Relaxed structures: Sc6CuAuIn4

Biaxial strain was applied to Sc6CuAuIn4 in the (001) plane. Positive strain is tensile. The atoms and the rest of the lattice relaxed, so that the only stress is the imposed one.

Sc6CuAuIn4 (I4/mmm), relaxed in r2SCAN+D3(BJ)-ATM:
{"group": "I4/mmm", "cell": {"a": 4.692, "c": 22.608}, "sites": [["Au", "2a", 0, 0, 0], ["Cu", "2b", 0, 0, 0.5], ["In", "4e", 0, 0, 0.1616], ["In", "4e", 0, 0, 0.3393], ["Sc", "4d", 0, 0.5, 0.25], ["Sc", "8g", 0, 0.5, 0.0721]]}

Sc6CuAuIn4 (I4/mmm), relaxed in HSE12s:
{"group": "I4/mmm", "cell": {"a": 4.764, "c": 22.503}, "sites": [["Au", "2a", 0, 0, 0], ["Cu", "2b", 0, 0, 0.5], ["In", "4e", 0, 0, 0.1616], ["In", "4e", 0, 0, 0.3392], ["Sc", "4d", 0, 0.5, 0.25], ["Sc", "8g", 0, 0.5, 0.0721]]}

Sc6CuAuIn4 (I4/mmm), -3% biaxial strain in the (001) plane, relaxed in r2SCAN:
{"group": "I4/mmm", "cell": {"a": 4.576, "c": 23.665}, "sites": [["Au", "2a", 0, 0, 0], ["Cu", "2b", 0, 0, 0.5], ["In", "4e", 0, 0, 0.1617], ["In", "4e", 0, 0, 0.339], ["Sc", "4d", 0, 0.5, 0.25], ["Sc", "8g", 0, 0.5, 0.0719]]}

Sc6CuAuIn4 (I4/mmm), -3% biaxial strain in the (001) plane, relaxed in PBEsol:
{"group": "I4/mmm", "cell": {"a": 4.518, "c": 23.57}, "sites": [["Au", "2a", 0, 0, 0], ["Cu", "2b", 0, 0, 0.5], ["In", "4e", 0, 0, 0.1617], ["In", "4e", 0, 0, 0.3389], ["Sc", "4d", 0, 0.5, 0.25], ["Sc", "8g", 0, 0.5, 0.0721]]}

Sc6CuAuIn4 (I4/mmm), -3% biaxial strain in the (001) plane, relaxed in r2SCAN+D3(BJ)-ATM:
{"group": "I4/mmm", "cell": {"a": 4.551, "c": 23.62}, "sites": [["Au", "2a", 0, 0, 0], ["Cu", "2b", 0, 0, 0.5], ["In", "4e", 0, 0, 0.1617], ["In", "4e", 0, 0, 0.339], ["Sc", "4d", 0, 0.5, 0.25], ["Sc", "8g", 0, 0.5, 0.0719]]}

Sc6CuAuIn4 (I4/mmm), -3% biaxial strain in the (001) plane, relaxed in HSE06:
{"group": "I4/mmm", "cell": {"a": 4.614, "c": 23.392}, "sites": [["Au", "2a", 0, 0, 0], ["Cu", "2b", 0, 0, 0.5], ["In", "4e", 0, 0, 0.1618], ["In", "4e", 0, 0, 0.3389], ["Sc", "4d", 0, 0.5, 0.25], ["Sc", "8g", 0, 0.5, 0.0721]]}

Sc6CuAuIn4 (I4/mmm), -1.5% biaxial strain in the (001) plane, relaxed in r2SCAN:
{"group": "I4/mmm", "cell": {"a": 4.646, "c": 23.16}, "sites": [["Au", "2a", 0, 0, 0], ["Cu", "2b", 0, 0, 0.5], ["In", "4e", 0, 0, 0.1616], ["In", "4e", 0, 0, 0.3392], ["Sc", "4d", 0, 0.5, 0.25], ["Sc", "8g", 0, 0.5, 0.0721]]}

Sc6CuAuIn4 (I4/mmm), -1.5% biaxial strain in the (001) plane, relaxed in PBEsol:
{"group": "I4/mmm", "cell": {"a": 4.588, "c": 23.028}, "sites": [["Au", "2a", 0, 0, 0], ["Cu", "2b", 0, 0, 0.5], ["In", "4e", 0, 0, 0.1617], ["In", "4e", 0, 0, 0.3391], ["Sc", "4d", 0, 0.5, 0.25], ["Sc", "8g", 0, 0.5, 0.0723]]}

Sc6CuAuIn4 (I4/mmm), -1.5% biaxial strain in the (001) plane, relaxed in r2SCAN+D3(BJ)-ATM:
{"group": "I4/mmm", "cell": {"a": 4.621, "c": 23.101}, "sites": [["Au", "2a", 0, 0, 0], ["Cu", "2b", 0, 0, 0.5], ["In", "4e", 0, 0, 0.1616], ["In", "4e", 0, 0, 0.3392], ["Sc", "4d", 0, 0.5, 0.25], ["Sc", "8g", 0, 0.5, 0.0721]]}

Sc6CuAuIn4 (I4/mmm), -1.5% biaxial strain in the (001) plane, relaxed in HSE06:
{"group": "I4/mmm", "cell": {"a": 4.685, "c": 22.888}, "sites": [["Au", "2a", 0, 0, 0], ["Cu", "2b", 0, 0, 0.5], ["In", "4e", 0, 0, 0.1616], ["In", "4e", 0, 0, 0.3391], ["Sc", "4d", 0, 0.5, 0.25], ["Sc", "8g", 0, 0.5, 0.0719]]}

Sc6CuAuIn4 (I4/mmm), +1.5% biaxial strain in the (001) plane, relaxed in r2SCAN:
{"group": "I4/mmm", "cell": {"a": 4.788, "c": 22.18}, "sites": [["Au", "2a", 0, 0, 0], ["Cu", "2b", 0, 0, 0.5], ["In", "4e", 0, 0, 0.1617], ["In", "4e", 0, 0, 0.3395], ["Sc", "4d", 0, 0.5, 0.25], ["Sc", "8g", 0, 0.5, 0.0721]]}

Sc6CuAuIn4 (I4/mmm), +1.5% biaxial strain in the (001) plane, relaxed in PBEsol:
{"group": "I4/mmm", "cell": {"a": 4.728, "c": 22.062}, "sites": [["Au", "2a", 0, 0, 0], ["Cu", "2b", 0, 0, 0.5], ["In", "4e", 0, 0, 0.1618], ["In", "4e", 0, 0, 0.3393], ["Sc", "4d", 0, 0.5, 0.25], ["Sc", "8g", 0, 0.5, 0.0726]]}

Sc6CuAuIn4 (I4/mmm), +1.5% biaxial strain in the (001) plane, relaxed in r2SCAN+D3(BJ)-ATM:
{"group": "I4/mmm", "cell": {"a": 4.762, "c": 22.114}, "sites": [["Au", "2a", 0, 0, 0], ["Cu", "2b", 0, 0, 0.5], ["In", "4e", 0, 0, 0.1617], ["In", "4e", 0, 0, 0.3394], ["Sc", "4d", 0, 0.5, 0.25], ["Sc", "8g", 0, 0.5, 0.0723]]}

Sc6CuAuIn4 (I4/mmm), +1.5% biaxial strain in the (001) plane, relaxed in HSE06:
{"group": "I4/mmm", "cell": {"a": 4.828, "c": 22.035}, "sites": [["Au", "2a", 0, 0, 0], ["Cu", "2b", 0, 0, 0.5], ["In", "4e", 0, 0, 0.1618], ["In", "4e", 0, 0, 0.3391], ["Sc", "4d", 0, 0.5, 0.25], ["Sc", "8g", 0, 0.5, 0.0723]]}

Sc6CuAuIn4 (I4/mmm), +3% biaxial strain in the (001) plane, relaxed in r2SCAN:
{"group": "I4/mmm", "cell": {"a": 4.859, "c": 21.676}, "sites": [["Au", "2a", 0, 0, 0], ["Cu", "2b", 0, 0, 0.5], ["In", "4e", 0, 0, 0.1621], ["In", "4e", 0, 0, 0.3394], ["Sc", "4d", 0, 0.5, 0.25], ["Sc", "8g", 0, 0.5, 0.0725]]}

Sc6CuAuIn4 (I4/mmm), +3% biaxial strain in the (001) plane, relaxed in PBEsol:
{"group": "I4/mmm", "cell": {"a": 4.798, "c": 21.522}, "sites": [["Au", "2a", 0, 0, 0], ["Cu", "2b", 0, 0, 0.5], ["In", "4e", 0, 0, 0.1621], ["In", "4e", 0, 0, 0.3392], ["Sc", "4d", 0, 0.5, 0.25], ["Sc", "8g", 0, 0.5, 0.0728]]}

Sc6CuAuIn4 (I4/mmm), +3% biaxial strain in the (001) plane, relaxed in r2SCAN+D3(BJ)-ATM:
{"group": "I4/mmm", "cell": {"a": 4.832, "c": 21.6}, "sites": [["Au", "2a", 0, 0, 0], ["Cu", "2b", 0, 0, 0.5], ["In", "4e", 0, 0, 0.1621], ["In", "4e", 0, 0, 0.3394], ["Sc", "4d", 0, 0.5, 0.25], ["Sc", "8g", 0, 0.5, 0.0727]]}

Sc6CuAuIn4 (I4/mmm), +3% biaxial strain in the (001) plane, relaxed in HSE06:
{"group": "I4/mmm", "cell": {"a": 4.9, "c": 21.589}, "sites": [["Au", "2a", 0, 0, 0], ["Cu", "2b", 0, 0, 0.5], ["In", "4e", 0, 0, 0.1621], ["In", "4e", 0, 0, 0.339], ["Sc", "4d", 0, 0.5, 0.25], ["Sc", "8g", 0, 0.5, 0.073]]}

Sc6CuAuIn4 (I4/mmm), +3% biaxial strain in the (001) plane, relaxed in HSE12s:
{"group": "I4/mmm", "cell": {"a": 4.907, "c": 21.66}, "sites": [["Au", "2a", 0, 0, 0], ["Cu", "2b", 0, 0, 0.5], ["In", "4e", 0, 0, 0.162], ["In", "4e", 0, 0, 0.339], ["Sc", "4d", 0, 0.5, 0.25], ["Sc", "8g", 0, 0.5, 0.0731]]}

Sc6CuAuIn4 (I4/mmm), +3% biaxial strain in the (001) plane, other dimensions held, relaxed in r2SCAN:
{"group": "I4/mmm", "cell": {"a": 4.859, "c": 22.667}, "sites": [["Au", "2a", 0, 0, 0], ["Cu", "2b", 0, 0, 0.5], ["In", "4e", 0, 0, 0.1613], ["In", "4e", 0, 0, 0.3398], ["Sc", "4d", 0, 0.5, 0.25], ["Sc", "8g", 0, 0.5, 0.0713]]}

Sc6CuAuIn4 (I4/mmm), +3% biaxial strain in the (001) plane, other dimensions held, relaxed in PBEsol:
{"group": "I4/mmm", "cell": {"a": 4.798, "c": 22.555}, "sites": [["Au", "2a", 0, 0, 0], ["Cu", "2b", 0, 0, 0.5], ["In", "4e", 0, 0, 0.1614], ["In", "4e", 0, 0, 0.3397], ["Sc", "4d", 0, 0.5, 0.25], ["Sc", "8g", 0, 0.5, 0.0718]]}

Sc6CuAuIn4 (I4/mmm), +3% biaxial strain in the (001) plane, other dimensions held, relaxed in r2SCAN+D3(BJ)-ATM:
{"group": "I4/mmm", "cell": {"a": 4.832, "c": 22.607}, "sites": [["Au", "2a", 0, 0, 0], ["Cu", "2b", 0, 0, 0.5], ["In", "4e", 0, 0, 0.1613], ["In", "4e", 0, 0, 0.3398], ["Sc", "4d", 0, 0.5, 0.25], ["Sc", "8g", 0, 0.5, 0.0715]]}

Sc6CuAuIn4 (I4/mmm), +3% biaxial strain in the (001) plane, other dimensions held, relaxed in HSE06:
{"group": "I4/mmm", "cell": {"a": 4.9, "c": 22.445}, "sites": [["Au", "2a", 0, 0, 0], ["Cu", "2b", 0, 0, 0.5], ["In", "4e", 0, 0, 0.1615], ["In", "4e", 0, 0, 0.3394], ["Sc", "4d", 0, 0.5, 0.25], ["Sc", "8g", 0, 0.5, 0.0717]]}
